Relaxed structures: Ti2NbVO8

Biaxial strain was applied to Ti2NbVO8 in the (100) plane. Positive strain is tensile. Indices refer to the conventional cell of the ordered crystal (Pmmm). The atoms and the rest of the lattice relaxed, so that the only stress is the imposed one.

Ti2NbVO8 (Pmmm), -2% biaxial strain in the (100) plane, spin-polarized, relaxed in PBEsol (VASP):
{"group": "Pmmm", "cell": {"a": 2.996, "b": 6.402, "c": 6.465}, "sites": [["Nb", "1b", 0.5, 0, 0], ["O", "2o", 0.5, 0.3042, 0], ["O", "2p", 0.5, 0.196, 0.5], ["O", "2q", 0, 0, 0.1998], ["O", "2r", 0, 0.5, 0.3022], ["Ti", "1c", 0, 0, 0.5], ["Ti", "1e", 0, 0.5, 0], ["V", "1h", 0.5, 0.5, 0.5]]}

Ti2NbVO8 (Pmmm), -1% biaxial strain in the (100) plane, spin-polarized, relaxed in PBEsol (VASP):
{"group": "Pmmm", "cell": {"a": 2.97, "b": 6.467, "c": 6.53}, "sites": [["Nb", "1b", 0.5, 0, 0], ["O", "2o", 0.5, 0.3035, 0], ["O", "2p", 0.5, 0.1959, 0.5], ["O", "2q", 0, 0, 0.2006], ["O", "2r", 0, 0.5, 0.3023], ["Ti", "1c", 0, 0, 0.5], ["Ti", "1e", 0, 0.5, 0], ["V", "1h", 0.5, 0.5, 0.5]]}

Ti2NbVO8 (Pmmm), +1% biaxial strain in the (100) plane, spin-polarized, relaxed in PBEsol (VASP):
{"group": "Pmmm", "cell": {"a": 2.926, "b": 6.598, "c": 6.662}, "sites": [["Nb", "1b", 0.5, 0, 0], ["O", "2o", 0.5, 0.3025, 0], ["O", "2p", 0.5, 0.1953, 0.5], ["O", "2q", 0, 0, 0.2015], ["O", "2r", 0, 0.5, 0.3034], ["Ti", "1c", 0, 0, 0.5], ["Ti", "1e", 0, 0.5, 0], ["V", "1h", 0.5, 0.5, 0.5]]}

Ti2NbVO8 (Pmmm), +2% biaxial strain in the (100) plane, spin-polarized, relaxed in PBEsol (VASP):
{"group": "Pmmm", "cell": {"a": 2.906, "b": 6.663, "c": 6.728}, "sites": [["Nb", "1b", 0.5, 0, 0], ["O", "2o", 0.5, 0.3022, 0], ["O", "2p", 0.5, 0.1948, 0.5], ["O", "2q", 0, 0, 0.2017], ["O", "2r", 0, 0.5, 0.3043], ["Ti", "1c", 0, 0, 0.5], ["Ti", "1e", 0, 0.5, 0], ["V", "1h", 0.5, 0.5, 0.5]]}

Ti2NbVO8 (Pmmm), +2% biaxial strain in the (100) plane, other dimensions held, spin-polarized, relaxed in PBEsol (VASP):
{"group": "Pmmm", "cell": {"a": 2.947, "b": 6.663, "c": 6.728}, "sites": [["Nb", "1b", 0.5, 0, 0], ["O", "2o", 0.5, 0.3027, 0], ["O", "2p", 0.5, 0.1935, 0.5], ["O", "2q", 0, 0, 0.1996], ["O", "2r", 0, 0.5, 0.3046], ["Ti", "1c", 0, 0, 0.5], ["Ti", "1e", 0, 0.5, 0], ["V", "1h", 0.5, 0.5, 0.5]]}
